Relaxed structures: HfTiSi4

In HfTiSi4, every Hf atom was replaced by V, Zr, Nb or Ta. Each began in the structure of HfTiSi4, and the atoms and the lattice relaxed within its symmetry.

TaTiSi4 (F222), relaxed in PBEsol (GPAW):
{"group": "F222", "cell": {"a": 4.778, "b": 8.248, "c": 8.591}, "sites": [["Si", "8f", 0, 0.1553, 0], ["Si", "8i", 0.25, 0.0885, 0.25], ["Ta", "4d", 0.25, 0.25, 0.75], ["Ti", "4b", 0, 0, 0.5]]}

NbTiSi4 (F222), held on the lattice of HfTiSi4, relaxed in PBEsol (GPAW):
{"group": "F222", "cell": {"a": 4.902, "b": 8.393, "c": 8.703}, "sites": [["Nb", "4d", 0.25, 0.25, 0.75], ["Si", "8f", 0, 0.1555, 0], ["Si", "8i", 0.25, 0.0887, 0.25], ["Ti", "4b", 0, 0, 0.5]]}
